Computed properties of Sn2CdSeTe2 (P21/m)

This crystal was built from Sn2GeSeTe2 (P21/m; itself made from Sn2GeTe3 by substitution) by replacing Ge by Cd.

Method
PBE: plane-wave DFT (VASP), gave the structure
PET-OMat-S: machine-learned potential, relaxed for itself

Computing times, on virtual CPUs of a shared server
Method | k-points | One run
PBE (VASP) | 4×6×3 | 4.8 min on 2 CPUs
PET-OMat-S | n/a | under 1 s on 1 CPU
One run is the wall time to compute the 12-atom cell from scratch, at fixed geometry with those k-points, plus any analysis of its bands, orbitals and charges, which differs between methods.

Structure
The crystal is monoclinic (P21/m). Its primitive cell in POSCAR format:
Sn2CdSeTe2
1.0
7.595 0 -0.0043
0 4.3978 0
-0.0065 0 10.7191
Cd Se Sn Te
2 2 4 4
Direct
0.2767 0.25 0.4925
0.7233 0.75 0.5075
0.4192 0.75 0.3485
0.5808 0.25 0.6515
0.4166 0.75 0.8204
0.5834 0.25 0.1796
0.916 0.25 0.8225
0.084 0.75 0.1775
0.2508 0.25 0.9929
0.9192 0.25 0.3503
0.0808 0.75 0.6497
0.7492 0.75 0.0071

Cd has 3 Se at 2.87 to 2.90 and 3 Te at 3.11 to 3.15 Å.

Properties
Property | PBE | PET-OMat-S
Formation energy (eV/atom) | −0.326 | −0.338
Volume per atom (Å³) | 29.84 | 29.92
Bulk modulus (GPa) | n/a | 35

It has no band gap in PBE.

Stability
At 0 K, PET-OMat-S finds no imaginary vibration in a supercell of 24 atoms.